Relaxed structures: MgZnO2

The crystal structure of MgZnO2 was changed from C2/m to R-3m or P3m1. The composition was held, and the atoms and the lattice relaxed within each structure's symmetry.

MgZnO2 (C2/m), relaxed in PBE (VASP):
{"group": "C2/m", "cell": {"a": 10.078, "b": 3.039, "c": 5.251, "beta": 100.06}, "sites": [["Mg", "4i", 0.1225, 0.5, 0.8729], ["O", "2a", 0, 0, 0], ["O", "2d", 0, 0.5, 0.5], ["O", "4i", 0.2473, 0, 0.758], ["Zn", "4i", 0.1276, 0, 0.3753]]}
